Relaxed structures: In2GaAlN4

In In2GaAlN4, one Ga atom in 4 was replaced by Sn or Pb. All runs used one cell of 32 atoms, in which the atoms and the lattice relaxed.

In2GaAlN4 (P-42m), relaxed in r2SCAN+SOC:
{"group": "P-42m", "cell": {"a": 4.687, "c": 4.757}, "sites": [["Al", "1b", 0.5, 0.5, 0.5], ["Ga", "1c", 0, 0, 0.5], ["In", "2e", 0, 0.5, 0], ["N", "4n", 0.2556, 0.2556, 0.2852]]}

Sn substituting for Ga in In2GaAlN4 (P-42m), 1 in 4, relaxed in r2SCAN:
{"group": "I-42m", "cell": {"a": 9.446, "c": 9.606}, "sites": [["Al", "8i", 0.2472, 0.2472, 0.9993], ["Ga", "2a", 0, 0, 0], ["Ga", "4c", 0, 0.5, 0], ["In", "16j", 0.0015, 0.253, 0.2464], ["N", "8i", 0.1269, 0.1269, 0.1068], ["N", "8i", 0.1341, 0.1341, 0.6138], ["N", "16j", 0.127, 0.3712, 0.3936], ["Sn", "2b", 0, 0, 0.5]]}

Sn substituting for Ga in In2GaAlN4 (P-42m), 1 in 4, relaxed in PBEsol:
{"group": "I-42m", "cell": {"a": 9.444, "c": 9.581}, "sites": [["Al", "8i", 0.2471, 0.2471, 0.9992], ["Ga", "2a", 0, 0, 0], ["Ga", "4c", 0, 0.5, 0], ["In", "16j", 0.0016, 0.253, 0.2465], ["N", "8i", 0.1267, 0.1267, 0.1072], ["N", "8i", 0.134, 0.134, 0.6142], ["N", "16j", 0.1268, 0.3715, 0.3934], ["Sn", "2b", 0, 0, 0.5]]}

Sn substituting for Ga in In2GaAlN4 (P-42m), 1 in 4, relaxed in r2SCAN+SOC:
{"group": "I-42m", "cell": {"a": 9.445, "c": 9.604}, "sites": [["Al", "8i", 0.2472, 0.2472, 0.9993], ["Ga", "2a", 0, 0, 0], ["Ga", "4c", 0, 0.5, 0], ["In", "16j", 0.0015, 0.253, 0.2464], ["N", "8i", 0.1269, 0.1269, 0.1068], ["N", "8i", 0.1341, 0.1341, 0.6139], ["N", "16j", 0.127, 0.3712, 0.3936], ["Sn", "2b", 0, 0, 0.5]]}

Pb substituting for Ga in In2GaAlN4 (P-42m), 1 in 4, relaxed in r2SCAN:
{"group": "I-42m", "cell": {"a": 9.49, "c": 9.602}, "sites": [["Al", "8i", 0.2448, 0.2448, 0.0006], ["Ga", "2a", 0, 0, 0], ["Ga", "4c", 0, 0.5, 0], ["In", "16j", 0.0019, 0.2542, 0.246], ["N", "8i", 0.1249, 0.1249, 0.1077], ["N", "8i", 0.1438, 0.1438, 0.6227], ["N", "16j", 0.1268, 0.3715, 0.3946], ["Pb", "2b", 0, 0, 0.5]]}

Pb substituting for Ga in In2GaAlN4 (P-42m), 1 in 4, relaxed in PBEsol:
{"group": "I-42m", "cell": {"a": 9.484, "c": 9.582}, "sites": [["Al", "8i", 0.245, 0.245, 0.0002], ["Ga", "2a", 0, 0, 0], ["Ga", "4c", 0, 0.5, 0], ["In", "16j", 0.002, 0.2541, 0.2459], ["N", "8i", 0.125, 0.125, 0.1079], ["N", "8i", 0.1429, 0.1429, 0.6224], ["N", "16j", 0.1266, 0.3717, 0.3943], ["Pb", "2b", 0, 0, 0.5]]}

Pb substituting for Ga in In2GaAlN4 (P-42m), 1 in 4, relaxed in r2SCAN+SOC:
{"group": "I-42m", "cell": {"a": 9.487, "c": 9.601}, "sites": [["Al", "8i", 0.2449, 0.2449, 0.0004], ["Ga", "2a", 0, 0, 0], ["Ga", "4c", 0, 0.5, 0], ["In", "16j", 0.0019, 0.2541, 0.246], ["N", "8i", 0.125, 0.125, 0.1077], ["N", "8i", 0.1436, 0.1436, 0.6225], ["N", "16j", 0.1268, 0.3716, 0.3945], ["Pb", "2b", 0, 0, 0.5]]}
